Relaxed structures: Li2ZrTeO6

In Li2ZrTeO6, every Zr atom was replaced by Ge, Sn or Pb. Each began in the structure of Li2ZrTeO6, and the atoms and the lattice relaxed within its symmetry.

Li2ZrTeO6 (R3), relaxed in PBE (VASP):
{"group": "R3", "cell": {"a": 5.223, "c": 14.023}, "sites": [["Li", "3a", 0, 0, 0.2141], ["Li", "3a", 0, 0, 0.7267], ["O", "9b", 0.0225, 0.7146, 0.589], ["O", "9b", 0.0417, 0.3375, 0.0958], ["Te", "3a", 0, 0, 0.5035], ["Zr", "3a", 0, 0, 0.9992]]}

Li2ZrTeO6 (R3), relaxed in LDA (GPAW):
{"group": "R3", "cell": {"a": 5.114, "c": 13.701}, "sites": [["Li", "3a", 0, 0, 0.2135], ["Li", "3a", 0, 0, 0.7228], ["O", "9b", 0.0223, 0.7159, 0.5897], ["O", "9b", 0.0424, 0.3374, 0.0964], ["Te", "3a", 0, 0, 0.5038], ["Zr", "3a", 0, 0, 0.9996]]}

Li2GeTeO6 (R3), relaxed in PBE (VASP):
{"group": "R3", "cell": {"a": 5.061, "c": 13.244}, "sites": [["Ge", "3a", 0, 0, 0.0005], ["Li", "3a", 0, 0, 0.2824], ["Li", "3a", 0, 0, 0.7863], ["O", "9b", 0.0444, 0.7003, 0.0719], ["O", "9b", 0.0483, 0.3497, 0.5731], ["Te", "3a", 0, 0, 0.4978]]}

Li2PbTeO6 (R3), relaxed in LDA (GPAW):
{"group": "R3", "cell": {"a": 5.159, "c": 13.753}, "sites": [["Li", "3a", 0, 0, 0.2836], ["Li", "3a", 0, 0, 0.7926], ["O", "9b", 0.004, 0.3608, 0.2332], ["O", "9b", 0.0069, 0.7132, 0.4084], ["Pb", "3a", 0, 0, 0.0041], ["Te", "3a", 0, 0, 0.497]]}

Li2GeTeO6 (R3), held on the lattice of Li2ZrTeO6, relaxed in PBE (VASP):
{"group": "R3", "cell": {"a": 5.223, "c": 14.023}, "sites": [["Ge", "3a", 0, 0, 0.9972], ["Li", "3a", 0, 0, 0.2079], ["Li", "3a", 0, 0, 0.7153], ["O", "9b", 0.0118, 0.6217, 0.2623], ["O", "9b", 0.015, 0.3926, 0.7628], ["Te", "3a", 0, 0, 0.5025]]}
